Relaxed structures: LiPrTl2

Biaxial strain was applied to LiPrTl2 in the (10-10) plane. Positive strain is tensile. Indices refer to the conventional cell of the ordered crystal (R-3m). On the cubic axes of the simpler crystal in which Li and Pr aren't told apart, (10-10) is of the type {211}. The atoms and the rest of the lattice relaxed, so that the only stress is the imposed one.

LiPrTl2 (R-3m), spin-polarized, relaxed in PBE (VASP):
{"group": "R-3m", "cell": {"a": 5.318, "c": 12.98}, "sites": [["Li", "3b", 0, 0, 0.5], ["Pr", "3a", 0, 0, 0], ["Tl", "6c", 0, 0, 0.2506]]}

LiPrTl2 (R-3m), -1.2% biaxial strain in the (10-10) plane, spin-polarized, relaxed in PBE (VASP):
{"group": "C2/m", "cell": {"a": 9.09, "b": 5.254, "c": 5.277, "beta": 124.23}, "sites": [["Li", "2d", 0, 0.5, 0.5], ["Pr", "2a", 0, 0, 0], ["Tl", "4i", 0.2491, 0, 0.7435]]}

LiPrTl2 (R-3m), -2.4% biaxial strain in the (10-10) plane, spin-polarized, relaxed in PBE (VASP):
{"group": "C2/m", "cell": {"a": 8.989, "b": 5.191, "c": 5.278, "beta": 123.08}, "sites": [["Li", "2d", 0, 0.5, 0.5], ["Pr", "2a", 0, 0, 0], ["Tl", "4i", 0.2465, 0, 0.7337]]}

LiPrTl2 (R-3m), -3.6% biaxial strain in the (10-10) plane, spin-polarized, relaxed in PBE (VASP):
{"group": "C2/m", "cell": {"a": 8.867, "b": 5.127, "c": 5.311, "beta": 121.86}, "sites": [["Li", "2d", 0, 0.5, 0.5], ["Pr", "2a", 0, 0, 0], ["Tl", "4i", 0.2428, 0, 0.7211]]}

LiPrTl2 (R-3m), -3.6% biaxial strain in the (10-10) plane, other dimensions held, spin-polarized, relaxed in PBE (VASP):
{"group": "C2/m", "cell": {"a": 8.888, "b": 5.127, "c": 5.179, "beta": 123.43}, "sites": [["Li", "2d", 0, 0.5, 0.5], ["Pr", "2a", 0, 0, 0], ["Tl", "4i", 0.2477, 0, 0.7372]]}
